Computed properties of Hf2TaTiN4 (Cmmm)

This crystal was built from Hf2ZrTiN4 (Cmmm; itself made from HfTiN2 by substitution) by replacing Zr by Ta.

Structure relaxed by PBEsol in the program GPAW. Relaxed separately: the machine-learned potential PET-OMat-S and PBE (VASP).

Computing times, on virtual CPUs of a shared server
Method | k-points | One run
PBEsol (GPAW) | 8×8×12 | 6.3 min on 8 CPUs
PBE (VASP) | 8×8×12 | not given
r2SCAN (Quantum ESPRESSO) | 8×8×12 | not given
PET-OMat-S | n/a | under 1 s on 1 CPU
One run is the wall time to compute the 8-atom cell from scratch, at fixed geometry with those k-points, plus any analysis of its bands, orbitals and charges, which differs between methods.

The density of states is a broadened average over interpolated bands, and can be 20% or more from the value at the Fermi level itself.

Orthorhombic, Cmmm (No. 65), with a = 6.253 Å, b = 8.821 Å, c = 3.114 Å
N 4g (0.254, 0, 0), 4j (0, 0.252, 1/2)
Ti 2c (0, 1/2, 1/2)
Ta 2d (0, 0, 1/2)
Hf 4e (1/4, 1/4, 0)

Property | PBEsol | PET-OMat-S | PBE
Formation energy (eV/atom) | −1.672 | −1.577 | −1.522
Volume per atom (Å³) | 10.74 | 10.97 | 10.98
Bulk modulus (GPa) | n/a | 279 | n/a
Density of states at E_F (states/eV per atom) | 0.39 | n/a | 0.41

It has no band gap in PBEsol, and the states at the Fermi level are mainly Ti d, Ta d and Hf d.

At 0 K, PET-OMat-S finds it unstable, with imaginary vibration at the zone centre (down to 67i cm⁻¹).